Relaxed structures: LaAl2

Superlattices of LaAl2 and ScAl2 were built with (001) interfaces. Each has n planes of La and then n of Sc, and n was varied. Each stands free: its atoms and lattice relaxed, so the two kinds of layer share one in-plane lattice. The two pure crystals are given unstrained, in the same structure.

LaScAl4 (F-43m), 1 + 1 superlattice, relaxed in PBEsol (VASP):
{"group": "F-43m", "cell": {"a": 7.83}, "sites": [["Al", "16e", 0.1252, 0.1252, 0.8748], ["La", "4c", 0.25, 0.25, 0.25], ["Sc", "4b", 0, 0, 0.5]]}

LaScAl4 (F-43m), 1 + 1 superlattice, relaxed in LDA (Quantum ESPRESSO):
{"group": "F-43m", "cell": {"a": 7.754}, "sites": [["Al", "16e", 0.1252, 0.1252, 0.8748], ["La", "4c", 0.25, 0.25, 0.25], ["Sc", "4b", 0, 0, 0.5]]}

LaScAl4 (Pmma), 2 + 2 superlattice, relaxed in PBEsol (VASP):
{"group": "Pmma", "cell": {"a": 5.465, "b": 5.562, "c": 7.833}, "sites": [["Al", "2a", 0, 0, 0], ["Al", "2d", 0, 0.5, 0.5], ["Al", "4k", 0.25, 0.2589, 0.2369], ["La", "2e", 0.25, 0, 0.6228], ["Sc", "2f", 0.25, 0.5, 0.8819]]}
